Relaxed structures: MgCdTe2

One point defect at a time was put into MgCdTe2: Mg vacancy; Cd vacancy; Mg-on-Cd antisite. The perfect cell has 36 atoms. Its lattice was held, and the atoms relaxed.

A neutral Mg vacancy in MgCdTe2 (P3m1), 36-atom cell, relaxed in LDA (VASP):
{"group": "R3m", "cell": {"a": 13.585, "c": 22.181}, "sites": [["Cd", "9b", 0.1065, 0.2131, 0.7236], ["Cd", "9b", 0.1093, 0.5546, 0.0552], ["Cd", "9b", 0.1101, 0.2201, 0.0478], ["Mg", "3a", 0, 0, 0.2232], ["Mg", "3a", 0, 0, 0.5564], ["Mg", "18c", 0.0029, 0.3291, 0.8911], ["Te", "3a", 0, 0, 0.0971], ["Te", "3a", 0, 0, 0.4311], ["Te", "3a", 0, 0, 0.7793], ["Te", "9b", 0.0997, 0.1995, 0.9237], ["Te", "9b", 0.11, 0.555, 0.9292], ["Te", "9b", 0.1111, 0.2222, 0.5974], ["Te", "18c", 0.0024, 0.3354, 0.7641]]}

A neutral Cd vacancy in MgCdTe2 (P3m1), 36-atom cell, relaxed in LDA (VASP):
{"group": "R3m", "cell": {"a": 13.585, "c": 22.181}, "sites": [["Cd", "3a", 0, 0, 0.1642], ["Cd", "3a", 0, 0, 0.4994], ["Cd", "18c", 0.0077, 0.3378, 0.4997], ["Mg", "9b", 0.211, 0.1055, 0.6694], ["Mg", "9b", 0.2219, 0.4437, 0.0008], ["Mg", "9b", 0.2219, 0.4439, 0.6636], ["Te", "3a", 0, 0, 0.0394], ["Te", "3a", 0, 0, 0.3736], ["Te", "3a", 0, 0, 0.7212], ["Te", "9b", 0.2012, 0.1006, 0.8717], ["Te", "9b", 0.2219, 0.4437, 0.8752], ["Te", "9b", 0.2219, 0.4437, 0.2091], ["Te", "18c", 0.0001, 0.332, 0.7067]]}

A neutral Mg-on-Cd antisite in MgCdTe2 (P3m1), 36-atom cell, relaxed in LDA (VASP):
{"group": "R3m", "cell": {"a": 13.585, "c": 22.181}, "sites": [["Cd", "3a", 0, 0, 0.1657], ["Cd", "3a", 0, 0, 0.499], ["Cd", "18c", 0.0003, 0.3334, 0.4992], ["Mg", "3a", 0, 0, 0.8326], ["Mg", "9b", 0.2217, 0.1108, 0.6672], ["Mg", "9b", 0.2221, 0.4443, 0.667], ["Mg", "9b", 0.2222, 0.4444, 0.0005], ["Te", "3a", 0, 0, 0.0402], ["Te", "3a", 0, 0, 0.3735], ["Te", "3a", 0, 0, 0.708], ["Te", "9b", 0.2207, 0.1104, 0.8753], ["Te", "9b", 0.2222, 0.4444, 0.8755], ["Te", "9b", 0.2222, 0.4444, 0.2088], ["Te", "18c", 0.0001, 0.3334, 0.3735]]}
